Relaxed structures: P2S7

In P2S7, every P atom was replaced by N, As or Sb. Each began in the structure of P2S7, and the atoms and the lattice relaxed within its symmetry.

P2S7 (P-1), relaxed in r2SCAN+D3(BJ) (VASP):
{"group": "P-1", "cell": {"a": 6.009, "b": 6.48, "c": 11.084, "alpha": 82.85, "beta": 89.81, "gamma": 85.26}, "sites": [["P", "2i", 0.0546, 0.17, 0.0644], ["P", "2i", 0.3697, 0.1978, 0.5054], ["S", "2i", 0.1486, 0.7723, 0.7866], ["S", "2i", 0.1563, 0.8476, 0.0866], ["S", "2i", 0.2425, 0.2504, 0.6769], ["S", "2i", 0.2733, 0.4309, 0.389], ["S", "2i", 0.2833, 0.3613, 0.0488], ["S", "2i", 0.2842, 0.8997, 0.472], ["S", "2i", 0.3736, 0.9922, 0.7868]]}

P2S7 (P-1), relaxed in rev-vdW-DF2 (VASP):
{"group": "P-1", "cell": {"a": 6.005, "b": 6.432, "c": 10.935, "alpha": 96.81, "beta": 90.62, "gamma": 94.99}, "sites": [["P", "2i", 0.0546, 0.8258, 0.0657], ["P", "2i", 0.3697, 0.7977, 0.5055], ["S", "2i", 0.1499, 0.2332, 0.7824], ["S", "2i", 0.1598, 0.1546, 0.0901], ["S", "2i", 0.2414, 0.7447, 0.6806], ["S", "2i", 0.2729, 0.5596, 0.3857], ["S", "2i", 0.2799, 0.0992, 0.4685], ["S", "2i", 0.2867, 0.6324, 0.0494], ["S", "2i", 0.3771, 0.0112, 0.7902]]}

N2S7 (P-1), relaxed in rev-vdW-DF2 (VASP):
{"group": "P-1", "cell": {"a": 6.097, "b": 6.099, "c": 10.057, "alpha": 89.72, "beta": 89.57, "gamma": 86.61}, "sites": [["N", "2i", 0.005, 0.7552, 0.93], ["N", "2i", 0.4406, 0.7323, 0.4149], ["S", "2i", 0.1386, 0.2666, 0.9228], ["S", "2i", 0.1401, 0.2506, 0.2263], ["S", "2i", 0.2419, 0.5857, 0.9194], ["S", "2i", 0.2626, 0.6691, 0.5412], ["S", "2i", 0.2845, 0.3284, 0.549], ["S", "2i", 0.3499, 0.7322, 0.252], ["S", "2i", 0.4109, 0.0495, 0.1921]]}

As2S7 (P-1), relaxed in rev-vdW-DF2 (VASP):
{"group": "P-1", "cell": {"a": 6.151, "b": 6.502, "c": 10.727, "alpha": 94.73, "beta": 94.42, "gamma": 94.99}, "sites": [["As", "2i", 0.0608, 0.8114, 0.0729], ["As", "2i", 0.3657, 0.7854, 0.5087], ["S", "2i", 0.145, 0.2318, 0.7575], ["S", "2i", 0.1806, 0.161, 0.0963], ["S", "2i", 0.2488, 0.7436, 0.7044], ["S", "2i", 0.2658, 0.5322, 0.3764], ["S", "2i", 0.2671, 0.1038, 0.4558], ["S", "2i", 0.2984, 0.601, 0.0456], ["S", "2i", 0.3709, 0.0257, 0.7953]]}

Sb2S7 (P-1), relaxed in rev-vdW-DF2 (VASP):
{"group": "P-1", "cell": {"a": 6.601, "b": 6.644, "c": 10.749, "alpha": 91.6, "beta": 98.79, "gamma": 93.67}, "sites": [["S", "2i", 0.16, 0.2497, 0.7352], ["S", "2i", 0.1749, 0.0918, 0.1271], ["S", "2i", 0.2414, 0.041, 0.4526], ["S", "2i", 0.2695, 0.5636, 0.0302], ["S", "2i", 0.2985, 0.7681, 0.7472], ["S", "2i", 0.3173, 0.5318, 0.3653], ["S", "2i", 0.3909, 0.0636, 0.7963], ["Sb", "2i", 0.019, 0.2501, 0.9409], ["Sb", "2i", 0.4478, 0.7486, 0.545]]}

As2S7 (P-1), held on the lattice of P2S7, relaxed in r2SCAN+D3(BJ) (VASP):
{"group": "P-1", "cell": {"a": 6.008, "b": 6.479, "c": 11.084, "alpha": 82.86, "beta": 89.81, "gamma": 85.26}, "sites": [["As", "2i", 0.0553, 0.1843, 0.0667], ["As", "2i", 0.3658, 0.213, 0.5061], ["S", "2i", 0.1652, 0.7645, 0.7739], ["S", "2i", 0.1699, 0.8411, 0.0921], ["S", "2i", 0.2368, 0.2548, 0.693], ["S", "2i", 0.2681, 0.8985, 0.467], ["S", "2i", 0.2702, 0.4611, 0.3784], ["S", "2i", 0.3012, 0.3886, 0.0463], ["S", "2i", 0.3776, 0.988, 0.7881]]}

As2S7 (P-1), held on the lattice of P2S7, relaxed in rev-vdW-DF2 (VASP):
{"group": "P-1", "cell": {"a": 6.006, "b": 6.432, "c": 10.935, "alpha": 96.82, "beta": 90.62, "gamma": 95.0}, "sites": [["As", "2i", 0.0576, 0.812, 0.0697], ["As", "2i", 0.3629, 0.7832, 0.5068], ["S", "2i", 0.1632, 0.2388, 0.7656], ["S", "2i", 0.1759, 0.1659, 0.094], ["S", "2i", 0.2358, 0.7407, 0.6995], ["S", "2i", 0.263, 0.1052, 0.4629], ["S", "2i", 0.2663, 0.527, 0.3748], ["S", "2i", 0.3064, 0.6005, 0.0469], ["S", "2i", 0.3806, 0.0179, 0.7904]]}
